Computed properties of AgIn4 (Ccce)

This crystal was built from AuIn4 (Aea2; itself made from AuSn4 by substitution) by replacing Au by Pd, then replacing Pd by Ag.

Method
Structure relaxed by PBE in the program VASP. Relaxed separately: the machine-learned potential MACE-MPA-0.

Computing times, on virtual CPUs of a shared server
Method | k-points | One run
PBE (VASP) | 5×6×6 | not given
MS2 (GPAW) | 5×6×6 | 4.5 min on 8 CPUs
MACE-MPA-0 | n/a | under 1 s on 1 CPU
One run is the wall time to compute the 10-atom cell from scratch, at fixed geometry with those k-points, plus any analysis of its bands, orbitals and charges, which differs between methods.

The density of states is a broadened average over interpolated bands, and can be 20% or more from the value at the Fermi level itself.

Structure
The crystal is orthorhombic (Ccce). Its primitive cell in POSCAR format:
AgIn4
1.0
6.4543 0 0
0 3.2248 6.2896
0 -3.2248 6.2896
In Ag
8 2
Direct
0.1774 0.452 0.8003
0.8226 0.8003 0.452
0.3226 0.952 0.3003
0.6774 0.3003 0.952
0.3226 0.0319 0.6836
0.6774 0.6836 0.0319
0.1774 0.5319 0.1836
0.8226 0.1836 0.5319
0 0.992 0.992
0.5 0.492 0.492

Properties
Property | Method and value
Formation energy (eV/atom) | PBE gives 0.007, MACE-MPA-0 gives −0.001
Volume per atom (Å³) | PBE gives 26.18, MACE-MPA-0 gives 25.85
Density of states at E_F (states/eV per atom) | PBE gives 0.41
Highest phonon at Γ (cm⁻¹) | MACE-MPA-0 gives 134

It has no band gap in PBE.

Stability
At 0 K, local-orbital PBE in the program SIESTA finds no imaginary vibration at the zone centre, though MACE-MPA-0 finds almost no stiffness against one strain.